In4B3P6Sb (R3m)

In4B3P6Sb was derived from In4Ga3As6Sb (R3m; itself made from InAs by substitution) by replacing As by P, then replacing Ga by B.

The geometry is from r2SCAN (500 eV cutoff) under symmetry constraints. Values from the hybrid HSE06 and PBEsol follow a separate relaxation.

Computing times, on virtual CPUs of a shared AMD EPYC server
Method | k-points | One run
r2SCAN | 8×8×8 | 3.5 min on 1 CPU
PBEsol | 8×8×8 | 2.8 min on 1 CPU
r2SCAN+rVV10 | 8×8×8 | 1.9 min on 1 CPU
HSE06 | 4×4×4 | 2 min on 2 CPUs
One run is the wall time to compute the 14-atom cell from scratch, at fixed geometry with those k-points, plus any analysis of its bands, orbitals and charges, which differs between methods. Semilocal runs correct the energies, forces and stresses of HSE06 for a coarse k-mesh, and a single run's time leaves them out.

Spin-orbit coupling is left out of the properties listed below, though the crystal holds Sb. The formation energy's elemental references include orthorhombic P. The HSE06 k-mesh is coarse, which can put its gap about 0.1 eV off.

The crystal is trigonal (R3m). Its primitive cell in POSCAR format:
In4B3P6Sb
1.0
1.9204 3.3262 0
-1.9204 3.3262 0
0 -2.2175 22.5093
B P In Sb
3 6 4 1
Direct
0.174 0.174 0.5221
0.4626 0.4626 0.3879
0.0378 0.0378 0.1133
0.009 0.009 0.027
0.2894 0.2894 0.8682
0.5696 0.5696 0.7088
0.8493 0.8493 0.5478
0.4337 0.4337 0.301
0.7133 0.7133 0.1399
0.3265 0.3265 0.9794
0.6067 0.6067 0.8202
0.887 0.887 0.6608
0.7508 0.7508 0.2523
0.1404 0.1404 0.4212

Method | Band gap (eV) | Formation energy (eV/atom) | Volume per atom (Å³) | Bulk modulus (GPa)
r2SCAN | 0.00 | 0.057 | 20.54 | 81
HSE06 | 0.16 | 0.092 | 20.35 | n/a
PBEsol | 0.00 | 0.153 | 20.14 | 81

It has no band gap in r2SCAN.

At 0 K, PBEsol finds no imaginary vibration at the zone centre. In r2SCAN it is unstable against its elements.